Relaxed structures: SrNbO3

The crystal structure of SrNbO3 was changed from I4/mcm to P4/mbm or R-3c. The composition was held, and the atoms and the lattice relaxed within each structure's symmetry.

SrNbO3 (P4/mbm), relaxed in r2SCAN:
{"group": "P4/mbm", "cell": {"a": 5.686, "c": 4.05}, "sites": [["Nb", "2a", 0, 0, 0], ["O", "2b", 0, 0, 0.5], ["O", "4g", 0.22, 0.72, 0], ["Sr", "2c", 0, 0.5, 0.5]]}
